Relaxed structures: W2Si3C5

In W2Si3C5, every W atom was replaced by V or Mo. Each began in the structure of W2Si3C5, and the atoms and the lattice relaxed within its symmetry.

V2Si3C5 (P3m1), held on the lattice of W2Si3C5, spin-polarized, relaxed in PBEsol (GPAW):
{"group": "P3m1", "cell": {"a": 3.085, "c": 13.716}, "sites": [["C", "1a", 0, 0, 0.5544], ["C", "1a", 0, 0, 0.9573], ["C", "1b", "1/3", "2/3", 0.1487], ["C", "1b", "1/3", "2/3", 0.7465], ["C", "1c", "2/3", "1/3", 0.3401], ["Si", "1b", "1/3", "2/3", 0.0038], ["Si", "1b", "1/3", "2/3", 0.5977], ["Si", "1c", "2/3", "1/3", 0.1959], ["V", "1a", 0, 0, 0.4001], ["V", "1a", 0, 0, 0.8056]]}
